Relaxed structures: W3ReO12

In W3ReO12, one O atom in 24 (site 2 of 5) was replaced by H or N. All runs used one cell of 32 atoms, in which the atoms and the lattice relaxed.

W3ReO12 (P4/mmm), relaxed in r2SCAN (VASP):
{"group": "P4/mmm", "cell": {"a": 7.596, "c": 3.797}, "sites": [["O", "1b", 0, 0, 0.5], ["O", "1d", 0.5, 0.5, 0.5], ["O", "2e", 0, 0.5, 0.5], ["O", "4l", 0, 0.2469, 0], ["O", "4n", 0.2494, 0.5, 0], ["Re", "1a", 0, 0, 0], ["W", "1c", 0.5, 0.5, 0], ["W", "2f", 0, 0.5, 0]]}

H substituting for O (site 2 of 5) in W3ReO12 (P4/mmm), 1 in 24, relaxed in r2SCAN (VASP):
{"group": "Pmmm", "cell": {"a": 7.582, "b": 7.585, "c": 7.59}, "sites": [["H", "1c", 0, 0, 0.5], ["O", "1a", 0, 0, 0], ["O", "1b", 0.5, 0, 0], ["O", "1d", 0.5, 0, 0.5], ["O", "1e", 0, 0.5, 0], ["O", "1f", 0.5, 0.5, 0], ["O", "1g", 0, 0.5, 0.5], ["O", "1h", 0.5, 0.5, 0.5], ["O", "4w", 0.244, 0, 0.2518], ["O", "4x", 0.2507, 0.5, 0.2504], ["O", "4y", 0.25, 0.2468, 0], ["O", "4z", 0.2388, 0.2469, 0.5], ["Re", "2i", 0.2491, 0, 0], ["W", "2j", 0.2534, 0, 0.5], ["W", "2k", 0.2501, 0.5, 0], ["W", "2l", 0.2486, 0.5, 0.5]]}

H substituting for O (site 2 of 5) in W3ReO12 (P4/mmm), 1 in 24, relaxed in PBEsol (VASP):
{"group": "Pmmm", "cell": {"a": 7.584, "b": 7.586, "c": 7.589}, "sites": [["H", "1c", 0, 0, 0.5], ["O", "1a", 0, 0, 0], ["O", "1b", 0.5, 0, 0], ["O", "1d", 0.5, 0, 0.5], ["O", "1e", 0, 0.5, 0], ["O", "1f", 0.5, 0.5, 0], ["O", "1g", 0, 0.5, 0.5], ["O", "1h", 0.5, 0.5, 0.5], ["O", "4w", 0.2442, 0, 0.2515], ["O", "4x", 0.2507, 0.5, 0.2504], ["O", "4y", 0.25, 0.2471, 0], ["O", "4z", 0.2392, 0.247, 0.5], ["Re", "2i", 0.2491, 0, 0], ["W", "2j", 0.2534, 0, 0.5], ["W", "2k", 0.2501, 0.5, 0], ["W", "2l", 0.2487, 0.5, 0.5]]}

N substituting for O (site 2 of 5) in W3ReO12 (P4/mmm), 1 in 24, relaxed in r2SCAN (VASP):
{"group": "Pmmm", "cell": {"a": 7.601, "b": 7.605, "c": 7.608}, "sites": [["N", "1e", 0, 0.5, 0], ["O", "1a", 0, 0, 0], ["O", "1b", 0.5, 0, 0], ["O", "1c", 0, 0, 0.5], ["O", "1d", 0.5, 0, 0.5], ["O", "1f", 0.5, 0.5, 0], ["O", "1g", 0, 0.5, 0.5], ["O", "1h", 0.5, 0.5, 0.5], ["O", "4u", 0, 0.243, 0.2502], ["O", "4v", 0.5, 0.2486, 0.2498], ["O", "4w", 0.247, 0, 0.2503], ["O", "4x", 0.2512, 0.5, 0.2533], ["Re", "2q", 0, 0, 0.2504], ["W", "2r", 0, 0.5, 0.2457], ["W", "2s", 0.5, 0, 0.25], ["W", "2t", 0.5, 0.5, 0.2505]]}

N substituting for O (site 2 of 5) in W3ReO12 (P4/mmm), 1 in 24, relaxed in PBEsol (VASP):
{"group": "Pmmm", "cell": {"a": 7.603, "b": 7.607, "c": 7.61}, "sites": [["N", "1e", 0, 0.5, 0], ["O", "1a", 0, 0, 0], ["O", "1b", 0.5, 0, 0], ["O", "1c", 0, 0, 0.5], ["O", "1d", 0.5, 0, 0.5], ["O", "1f", 0.5, 0.5, 0], ["O", "1g", 0, 0.5, 0.5], ["O", "1h", 0.5, 0.5, 0.5], ["O", "4u", 0, 0.2439, 0.25], ["O", "4v", 0.5, 0.2487, 0.2499], ["O", "4w", 0.2472, 0, 0.2503], ["O", "4x", 0.2511, 0.5, 0.2528], ["Re", "2q", 0, 0, 0.2503], ["W", "2r", 0, 0.5, 0.2463], ["W", "2s", 0.5, 0, 0.25], ["W", "2t", 0.5, 0.5, 0.2504]]}
